Relaxed structures: Nb5Ir7

Biaxial strain was applied to Nb5Ir7 in the (001) plane. Positive strain is tensile. Indices refer to the conventional cell of the ordered crystal (Pmm2). On the hexagonal axes of the simpler crystal in which Nb and Ir aren't told apart, (001) is of the type {10-10}. The atoms and the rest of the lattice relaxed, so that the only stress is the imposed one.

Nb5Ir7 (Pmm2), +1.2% biaxial strain in the (001) plane, relaxed in r2SCAN (VASP):
{"group": "Pmm2", "cell": {"a": 2.86, "b": 13.876, "c": 4.786}, "sites": [["Ir", "1b", 0, 0.5, 0.0722], ["Ir", "1c", 0.5, 0, 0.504], ["Ir", "1d", 0.5, 0.5, 0.5606], ["Ir", "2h", 0.5, 0.1708, 0.872], ["Ir", "2h", 0.5, 0.3364, 0.2268], ["Nb", "1a", 0, 0, 0.9951], ["Nb", "2g", 0, 0.1658, 0.3757], ["Nb", "2g", 0, 0.341, 0.7396]]}

Nb5Ir7 (Pmm2), +1.2% biaxial strain in the (001) plane, relaxed in PBEsol (VASP):
{"group": "Pmm2", "cell": {"a": 2.842, "b": 13.777, "c": 4.759}, "sites": [["Ir", "1b", 0, 0.5, 0.0685], ["Ir", "1c", 0.5, 0, 0.5108], ["Ir", "1d", 0.5, 0.5, 0.5589], ["Ir", "2h", 0.5, 0.1704, 0.8743], ["Ir", "2h", 0.5, 0.3369, 0.2236], ["Nb", "1a", 0, 0, 0.003], ["Nb", "2g", 0, 0.1653, 0.3771], ["Nb", "2g", 0, 0.34, 0.7344]]}

Nb5Ir7 (Pmm2), +2.4% biaxial strain in the (001) plane, relaxed in r2SCAN (VASP):
{"group": "Pmm2", "cell": {"a": 2.894, "b": 14.04, "c": 4.737}, "sites": [["Ir", "1b", 0, 0.5, 0.0741], ["Ir", "1c", 0.5, 0, 0.495], ["Ir", "1d", 0.5, 0.5, 0.561], ["Ir", "2h", 0.5, 0.1715, 0.8699], ["Ir", "2h", 0.5, 0.3339, 0.2332], ["Nb", "1a", 0, 0, 0.9855], ["Nb", "2g", 0, 0.1666, 0.3746], ["Nb", "2g", 0, 0.3434, 0.7446]]}

Nb5Ir7 (Pmm2), +2.4% biaxial strain in the (001) plane, relaxed in PBEsol (VASP):
{"group": "Pmm2", "cell": {"a": 2.875, "b": 13.94, "c": 4.714}, "sites": [["Ir", "1b", 0, 0.5, 0.0711], ["Ir", "1c", 0.5, 0, 0.5059], ["Ir", "1d", 0.5, 0.5, 0.5617], ["Ir", "2h", 0.5, 0.1713, 0.8732], ["Ir", "2h", 0.5, 0.3364, 0.2265], ["Nb", "1a", 0, 0, 0.9973], ["Nb", "2g", 0, 0.1653, 0.3757], ["Nb", "2g", 0, 0.3412, 0.7365]]}

Nb5Ir7 (Pmm2), +3.6% biaxial strain in the (001) plane, relaxed in r2SCAN (VASP):
{"group": "Pmm2", "cell": {"a": 2.928, "b": 14.205, "c": 4.649}, "sites": [["Ir", "1b", 0, 0.5, 0.1188], ["Ir", "1c", 0.5, 0, 0.4501], ["Ir", "1d", 0.5, 0.5, 0.5967], ["Ir", "2h", 0.5, 0.1796, 0.8211], ["Ir", "2h", 0.5, 0.319, 0.2906], ["Nb", "1a", 0, 0, 0.9329], ["Nb", "2g", 0, 0.1584, 0.3202], ["Nb", "2g", 0, 0.3503, 0.799]]}

Nb5Ir7 (Pmm2), +3.6% biaxial strain in the (001) plane, relaxed in PBEsol (VASP):
{"group": "Pmm2", "cell": {"a": 2.909, "b": 14.104, "c": 4.667}, "sites": [["Ir", "1b", 0, 0.5, 0.0737], ["Ir", "1c", 0.5, 0, 0.4967], ["Ir", "1d", 0.5, 0.5, 0.5615], ["Ir", "2h", 0.5, 0.1722, 0.871], ["Ir", "2h", 0.5, 0.3334, 0.2332], ["Nb", "1a", 0, 0, 0.9873], ["Nb", "2g", 0, 0.1657, 0.3742], ["Nb", "2g", 0, 0.3439, 0.742]]}

Nb5Ir7 (Pmm2), +3.6% biaxial strain in the (001) plane, other dimensions held, relaxed in r2SCAN (VASP):
{"group": "Pmm2", "cell": {"a": 2.928, "b": 14.205, "c": 4.833}, "sites": [["Ir", "1b", 0, 0.5, 0.0763], ["Ir", "1c", 0.5, 0, 0.4873], ["Ir", "1d", 0.5, 0.5, 0.5561], ["Ir", "2h", 0.5, 0.1713, 0.8668], ["Ir", "2h", 0.5, 0.3304, 0.2381], ["Nb", "1a", 0, 0, 0.9745], ["Nb", "2g", 0, 0.1673, 0.3749], ["Nb", "2g", 0, 0.3462, 0.7531]]}

Nb5Ir7 (Pmm2), +3.6% biaxial strain in the (001) plane, other dimensions held, relaxed in PBEsol (VASP):
{"group": "Pmm2", "cell": {"a": 2.909, "b": 14.104, "c": 4.803}, "sites": [["Ir", "1b", 0, 0.5, 0.0736], ["Ir", "1c", 0.5, 0, 0.5014], ["Ir", "1d", 0.5, 0.5, 0.5601], ["Ir", "2h", 0.5, 0.1717, 0.8716], ["Ir", "2h", 0.5, 0.3357, 0.228], ["Nb", "1a", 0, 0, 0.9912], ["Nb", "2g", 0, 0.1656, 0.3758], ["Nb", "2g", 0, 0.3428, 0.7415]]}
